Relaxed structures: Ti2HfCN2

In Ti2HfCN2, every Hf atom was replaced by V or Mo. Each began in the structure of Ti2HfCN2, and the atoms and the lattice relaxed within its symmetry.

Ti2HfCN2 (I4/mmm), relaxed in optB88-vdW (CP2K):
{"group": "I4/mmm", "cell": {"a": 3.126, "c": 13.005}, "sites": [["C", "2b", 0, 0, 0.5], ["Hf", "2a", 0, 0, 0], ["N", "4e", 0, 0, 0.1704], ["Ti", "4e", 0, 0, 0.3312]]}

Ti2VCN2 (I4/mmm), relaxed in LDA (Quantum ESPRESSO):
{"group": "I4/mmm", "cell": {"a": 2.923, "c": 12.556}, "sites": [["C", "2b", 0, 0, 0.5], ["N", "4e", 0, 0, 0.1666], ["Ti", "4e", 0, 0, 0.3371], ["V", "2a", 0, 0, 0]]}

Ti2VCN2 (I4/mmm), relaxed in optB88-vdW (CP2K):
{"group": "I4/mmm", "cell": {"a": 2.97, "c": 12.814}, "sites": [["C", "2b", 0, 0, 0.5], ["N", "4e", 0, 0, 0.1673], ["Ti", "4e", 0, 0, 0.3384], ["V", "2a", 0, 0, 0]]}

Ti2MoCN2 (I4/mmm), unstable to distortion according to a learned potential, relaxed in LDA (Quantum ESPRESSO):
{"group": "I4/mmm", "cell": {"a": 2.984, "c": 12.692}, "sites": [["C", "2b", 0, 0, 0.5], ["Mo", "2a", 0, 0, 0], ["N", "4e", 0, 0, 0.1699], ["Ti", "4e", 0, 0, 0.3355]]}

Ti2VCN2 (I4/mmm), held on the lattice of Ti2HfCN2, relaxed in PBEsol (VASP):
{"group": "I4/mmm", "cell": {"a": 3.101, "c": 12.922}, "sites": [["C", "2b", 0, 0, 0.5], ["N", "4e", 0, 0, 0.1659], ["Ti", "4e", 0, 0, 0.3378], ["V", "2a", 0, 0, 0]]}

Ti2VCN2 (I4/mmm), held on the lattice of Ti2HfCN2, relaxed in LDA (Quantum ESPRESSO):
{"group": "I4/mmm", "cell": {"a": 3.078, "c": 12.837}, "sites": [["C", "2b", 0, 0, 0.5], ["N", "4e", 0, 0, 0.1658], ["Ti", "4e", 0, 0, 0.3375], ["V", "2a", 0, 0, 0]]}
